TaW2N3 (P4/mmm)

This crystal was built from NbO (Pm-3m) by replacing O by N, then replacing 33.3% of the Nb by Ta in an ordered pattern, then replacing Nb by W.

Method
Structure relaxed by PBEsol in our DFT code. Relaxed separately: the hybrid HSE06 (our DFT code), the machine-learned potential MACE-MPA-0 and MS1 (VASP).

Computing times, on virtual CPUs of a shared AMD EPYC server
Method | k-points | One run
PBEsol (our DFT code) | 9×9×9 | 23 s on 1 CPU
r2SCAN (our DFT code) | 9×9×9 | 15 s on 1 CPU
MS1 (VASP) | 9×9×9 | not given
HSE06 (our DFT code) | 7×7×7 | 46 s on 2 CPUs
RPA@r2SCAN (VASP) | n/a | not given
MACE-MPA-0 | n/a | under 1 s on 1 CPU
One run is the wall time to compute the 6-atom cell from scratch, at fixed geometry with those k-points, plus any analysis of its bands, orbitals and charges, which differs between methods. The RPA's time for a cell covers about twenty starts of its program, on the primitive cell and several k-meshes, which count as one run.

HSE06 tends to make a metal's bands too wide and its moments too large, so a GGA is often nearer to measurement. MS1 is a meta-GGA “made simple”, with one fitted parameter. The density of states is a broadened average over interpolated bands, and can be 20% or more from the value at the Fermi level itself.

Structure
The crystal is tetragonal, P4/mmm (No. 123), with a = 4.145 Å, c = 4.091 Å. Its sites are N 1b (0, 0, 1/2), 2f (0, 1/2, 0); Ta 1c (1/2, 1/2, 0); W 2e (0, 1/2, 1/2).

Properties
Property | PBEsol | HSE06 | MACE-MPA-0 | MS1
Formation energy (eV/atom) | −0.676 | −0.528 | −0.427 | −0.438
Volume per atom (Å³) | 11.72 | 11.71 | 12.14 | 11.81
Bulk modulus (GPa) | 348 | 363 | 254 | n/a
Density of states at E_F (states/eV per atom) | 0.23 | 0.15 | n/a | 0.22
Shear modulus (GPa) | 215 | 228 | 76 | n/a
Debye temperature from elasticity (K) | 571 | 587 | 348 | n/a
Highest phonon at Γ (cm⁻¹) | 655 | 667 | 402 | n/a

It has no band gap in PBEsol, and the states at the Fermi level are mainly W d and Ta d. It has none in HSE06 either. Local-orbital WC in the program SIESTA disagrees on the formation energy, giving −0.874 eV/atom.

Stability
At 0 K, PBEsol finds no imaginary vibration at the zone centre, though MACE-MPA-0 finds it unstable, with imaginary vibration at the zone centre (down to 56i cm⁻¹). The RPA's numerical error is about 5 meV per atom in a crystal with a clear gap and 15 in one without, or at times three times that, so it doesn't resolve smaller differences. In RPA@r2SCAN (VASP), at the PBEsol geometry and so with some strain energy, this crystal's formation energy from the elements is −0.508 eV/atom.